Relaxed structures: TiTaZnC

Films of TiTaZnC with (11-20) faces were cut to different thicknesses. Each has the bulk's composition, and bare surfaces. Indices refer to the conventional cell of the ordered crystal (R3m). The in-plane lattice was held at the bulk's, and all atoms relaxed.

TiTaZnC (R3m), relaxed in PBEsol:
{"group": "R3m", "cell": {"a": 3.06, "c": 20.331}, "sites": [["C", "3a", 0, 0, 0.3886], ["Ta", "3a", 0, 0, 0.7818], ["Ti", "3a", 0, 0, 0.9997], ["Zn", "3a", 0, 0, 0.2245]]}

The (11-20) surface of TiTaZnC (R3m), 4.6 Å film, relaxed in r2SCAN:
12
Lattice="7.0519 0.0017 0 -1.3452 5.1597 0 0 0 16.0602" pbc="T T F"
Ti -0.59 2.735 6.457
C 0.004 4.65 6.525
Ta 1.938 1.441 6.599
Zn 3.851 3.44 6.779
Ti 6.979 0.064 8.03
Zn 4.455 1.103 8.03
C 0.537 2.106 8.03
Ta 1.393 4.106 8.03
Zn 3.851 3.44 9.281
Ta 1.938 1.441 9.461
C 0.004 4.65 9.536
Ti -0.59 2.735 9.603

The (11-20) surface of TiTaZnC (R3m), 4.6 Å film, relaxed in PBEsol:
12
Lattice="7.0034 0 0 -1.3372 5.129 0 0 0 16.0602" pbc="T T F"
Ti -0.594 2.699 6.479
C -0.011 4.616 6.531
Ta 1.942 1.428 6.615
Zn 3.821 3.454 6.775
Ti 6.932 0.064 8.03
Zn 4.43 1.101 8.03
C 0.542 2.084 8.03
Ta 1.378 4.073 8.03
Zn 3.821 3.454 9.285
Ta 1.942 1.428 9.445
C -0.011 4.616 9.529
Ti -0.594 2.699 9.581

The (11-20) surface of TiTaZnC (R3m), 6.1 Å film, relaxed in r2SCAN:
16
Lattice="7.0519 0.0017 0 -1.3452 5.1597 0 0 0 17.5903" pbc="T T F"
Ta 1.946 1.472 6.531
Ti -0.616 2.805 6.455
C -0.037 4.722 6.527
Zn 4.49 0.919 7.43
Zn 3.92 3.284 7.549
C 0.598 2.105 7.992
Ti 7.004 0.111 8.092
Ta 1.343 4.136 8.058
Ta 2.015 1.557 9.532
Ti 6.331 2.691 9.498
C -0.075 4.685 9.598
Zn 4.592 0.704 10.042
Zn 3.817 3.499 10.16
Ti 0.057 0.225 11.135
C 0.635 2.142 11.063
Ta 1.274 4.052 11.059

The (11-20) surface of TiTaZnC (R3m), 6.1 Å film, relaxed in PBEsol:
16
Lattice="7.0034 0 0 -1.3372 5.129 0 0 0 17.5903" pbc="T T F"
Ta 1.941 1.468 6.549
Ti -0.619 2.776 6.482
C -0.042 4.69 6.535
Zn 4.469 0.909 7.433
Zn 3.892 3.269 7.559
C 0.589 2.097 8.001
Ti 6.955 0.11 8.09
Ta 1.329 4.115 8.067
Ta 1.998 1.551 9.524
Ti 6.287 2.674 9.501
C -0.08 4.662 9.589
Zn 4.561 0.705 10.032
Zn 3.801 3.473 10.157
Ta 1.272 4.032 11.041
Ti 0.049 0.211 11.108
C 0.626 2.126 11.055

The (11-20) surface of TiTaZnC (R3m), 7.7 Å film, relaxed in r2SCAN:
20
Lattice="7.0519 0.0017 0 -1.3452 5.1597 0 0 0 19.1204" pbc="T T F"
Ta 1.979 1.401 6.536
Ti -0.613 2.703 6.505
C -0.023 4.653 6.498
Zn 4.52 0.846 7.202
Ti 7.027 0.031 8.019
C 0.62 2.013 8.019
Ta 1.366 4.052 8.001
Zn 3.966 3.092 8.074
Zn 4.742 0.118 9.56
Ta 2.067 1.465 9.56
Ti 6.37 2.567 9.56
C -0.049 4.58 9.56
Zn 3.966 3.092 11.047
Ti 7.027 0.031 11.101
C 0.62 2.013 11.101
Ta 1.366 4.052 11.119
Zn 4.52 0.846 11.919
Ta 1.979 1.401 12.585
Ti -0.613 2.703 12.615
C -0.023 4.653 12.622

The (11-20) surface of TiTaZnC (R3m), 7.7 Å film, relaxed in PBEsol:
20
Lattice="7.0034 0 0 -1.3372 5.129 0 0 0 19.1204" pbc="T T F"
Ti -0.618 2.682 6.536
C -0.026 4.626 6.509
Ta 1.97 1.402 6.553
Zn 4.5 0.816 7.19
Ti 6.978 0.032 8.023
C 0.614 2.005 8.03
Ta 1.354 4.03 8.013
Zn 3.944 3.064 8.078
Zn 4.706 0.128 9.56
Ta 2.048 1.463 9.56
Ti 6.322 2.554 9.56
C -0.053 4.558 9.56
Zn 3.944 3.064 11.043
Ti 6.978 0.032 11.097
C 0.614 2.005 11.09
Ta 1.354 4.03 11.108
Zn 4.5 0.816 11.93
Ta 1.97 1.402 12.567
Ti -0.618 2.682 12.585
C -0.026 4.626 12.611

The (11-20) surface of TiTaZnC (R3m), 9.2 Å film, relaxed in r2SCAN:
24
Lattice="7.0519 0.0017 0 -1.3452 5.1597 0 0 0 20.6505" pbc="T T F"
Ti -0.597 2.755 6.452
C 0.011 4.669 6.498
Ta 1.987 1.443 6.581
Zn 3.943 3.222 7.426
Ti 7.02 0.05 8.023
C 0.577 2.06 7.988
Ta 1.367 4.07 8.015
Zn 4.493 0.938 8.168
Ta 2.005 1.549 9.515
Ti 6.333 2.673 9.502
C -0.052 4.661 9.561
Zn 3.736 3.825 9.84
Zn 4.409 1.245 10.811
Ti 7.006 0.093 11.148
C 0.62 2.081 11.09
Ta 1.333 4.128 11.136
Zn 3.821 3.517 12.483
Ta 2.04 1.49 12.636
Ti 6.347 2.63 12.627
C -0.096 4.64 12.663
Zn 4.615 0.643 13.225
Ta 1.315 4.023 14.069
Ti 0.075 0.175 14.199
C 0.684 2.089 14.152

The (11-20) surface of TiTaZnC (R3m), 9.2 Å film, relaxed in PBEsol:
24
Lattice="7.0034 0 0 -1.3372 5.129 0 0 0 20.6505" pbc="T T F"
Ti -0.608 2.721 6.49
C 0.001 4.631 6.516
Ta 1.987 1.429 6.609
Zn 3.91 3.233 7.428
Ti 6.97 0.05 8.033
C 0.576 2.048 8.004
Ta 1.356 4.047 8.029
Zn 4.464 0.948 8.14
Ta 1.995 1.532 9.519
Ti 6.29 2.654 9.508
C -0.055 4.63 9.567
Zn 3.717 3.793 9.85
Zn 4.386 1.229 10.8
Ti 6.959 0.09 11.142
C 0.613 2.066 11.083
Ta 1.327 4.096 11.132
Zn 3.796 3.512 12.51
Ta 2.025 1.483 12.621
Ti 6.301 2.614 12.617
C -0.093 4.612 12.646
Zn 4.579 0.668 13.223
Ta 1.319 3.994 14.041
C 0.67 2.066 14.134
Ti 0.061 0.156 14.16
